Relaxed structures: MnAl2

In MnAl2, every Al atom was replaced by Si, Zn, Cd or Sn. Each began in the structure of MnAl2, and the atoms and the lattice relaxed within its symmetry.

MnAl2 (P4/mmm), spin-polarized, relaxed in PBEsol (VASP):
{"group": "P4/mmm", "cell": {"a": 4.205, "c": 2.645}, "sites": [["Al", "2e", 0, 0.5, 0.5], ["Mn", "1a", 0, 0, 0]]}

MnAl2 (P4/mmm), spin-polarized, relaxed in LDA (SIESTA) (doubtful):
{"group": "P4/mmm", "cell": {"a": 4.179, "c": 2.582}, "sites": [["Al", "2e", 0, 0.5, 0.5], ["Mn", "1a", 0, 0, 0]]}

MnSi2 (P4/mmm), unstable to distortion according to a learned potential, relaxed in r2SCAN (VASP):
{"group": "P4/mmm", "cell": {"a": 3.828, "c": 2.66}, "sites": [["Mn", "1a", 0, 0, 0], ["Si", "2e", 0, 0.5, 0.5]]}

MnSi2 (P4/mmm), unstable to distortion according to a learned potential, relaxed in TM (VASP):
{"group": "P4/mmm", "cell": {"a": 3.819, "c": 2.656}, "sites": [["Mn", "1a", 0, 0, 0], ["Si", "2e", 0, 0.5, 0.5]]}

MnSi2 (P4/mmm), unstable to distortion according to a learned potential, relaxed in LDA (SIESTA):
{"group": "P4/mmm", "cell": {"a": 3.806, "c": 2.643}, "sites": [["Mn", "1a", 0, 0, 0], ["Si", "2e", 0, 0.5, 0.5]]}

MnZn2 (P4/mmm), spin-polarized, not the ground state, relaxed in r2SCAN (VASP) (doubtful):
{"group": "P4/mmm", "cell": {"a": 4.358, "c": 2.743}, "sites": [["Mn", "1a", 0, 0, 0], ["Zn", "2e", 0, 0.5, 0.5]]}

MnZn2 (P4/mmm), spin-polarized, not the ground state, relaxed in TM (VASP):
{"group": "P4/mmm", "cell": {"a": 4.258, "c": 2.692}, "sites": [["Mn", "1a", 0, 0, 0], ["Zn", "2e", 0, 0.5, 0.5]]}

MnZn2 (P4/mmm), spin-polarized, not the ground state, relaxed in LDA (SIESTA):
{"group": "P4/mmm", "cell": {"a": 4.099, "c": 2.66}, "sites": [["Mn", "1a", 0, 0, 0], ["Zn", "2e", 0, 0.5, 0.5]]}

MnCd2 (P4/mmm), spin-polarized, not the ground state, relaxed in r2SCAN (VASP):
{"group": "P4/mmm", "cell": {"a": 4.795, "c": 2.949}, "sites": [["Cd", "2e", 0, 0.5, 0.5], ["Mn", "1a", 0, 0, 0]]}

MnCd2 (P4/mmm), spin-polarized, not the ground state, relaxed in TM (VASP):
{"group": "P4/mmm", "cell": {"a": 4.665, "c": 2.939}, "sites": [["Cd", "2e", 0, 0.5, 0.5], ["Mn", "1a", 0, 0, 0]]}

MnCd2 (P4/mmm), spin-polarized, not the ground state, relaxed in LDA (SIESTA):
{"group": "P4/mmm", "cell": {"a": 4.541, "c": 2.86}, "sites": [["Cd", "2e", 0, 0.5, 0.5], ["Mn", "1a", 0, 0, 0]]}

MnSn2 (P4/mmm), spin-polarized, not the ground state, unstable to distortion according to a learned potential, relaxed in PBEsol (VASP):
{"group": "P4/mmm", "cell": {"a": 4.636, "c": 3.012}, "sites": [["Mn", "1a", 0, 0, 0], ["Sn", "2e", 0, 0.5, 0.5]]}

MnSn2 (P4/mmm), spin-polarized, not the ground state, unstable to distortion according to a learned potential, relaxed in r2SCAN (VASP) (doubtful):
{"group": "P4/mmm", "cell": {"a": 4.744, "c": 3.199}, "sites": [["Mn", "1a", 0, 0, 0], ["Sn", "2e", 0, 0.5, 0.5]]}

MnSn2 (P4/mmm), spin-polarized, not the ground state, unstable to distortion according to a learned potential, relaxed in TM (VASP):
{"group": "P4/mmm", "cell": {"a": 4.631, "c": 3.004}, "sites": [["Mn", "1a", 0, 0, 0], ["Sn", "2e", 0, 0.5, 0.5]]}

MnSn2 (P4/mmm), spin-polarized, not the ground state, unstable to distortion according to a learned potential, relaxed in LDA (SIESTA):
{"group": "P4/mmm", "cell": {"a": 4.584, "c": 2.986}, "sites": [["Mn", "1a", 0, 0, 0], ["Sn", "2e", 0, 0.5, 0.5]]}

MnCd2 (P4/mmm), held on the lattice of MnAl2, spin-polarized, relaxed in PBEsol (VASP):
{"group": "P4/mmm", "cell": {"a": 4.205, "c": 2.645}, "sites": [["Cd", "2e", 0, 0.5, 0.5], ["Mn", "1a", 0, 0, 0]]}

MnCd2 (P4/mmm), held on the lattice of MnAl2, spin-polarized, relaxed in r2SCAN (VASP) (doubtful):
{"group": "P4/mmm", "cell": {"a": 4.284, "c": 2.659}, "sites": [["Cd", "2e", 0, 0.5, 0.5], ["Mn", "1a", 0, 0, 0]]}

MnCd2 (P4/mmm), held on the lattice of MnAl2, spin-polarized, relaxed in TM (VASP):
{"group": "P4/mmm", "cell": {"a": 4.221, "c": 2.645}, "sites": [["Cd", "2e", 0, 0.5, 0.5], ["Mn", "1a", 0, 0, 0]]}

MnCd2 (P4/mmm), held on the lattice of MnAl2, spin-polarized, relaxed in LDA (SIESTA):
{"group": "P4/mmm", "cell": {"a": 4.179, "c": 2.582}, "sites": [["Cd", "2e", 0, 0.5, 0.5], ["Mn", "1a", 0, 0, 0]]}
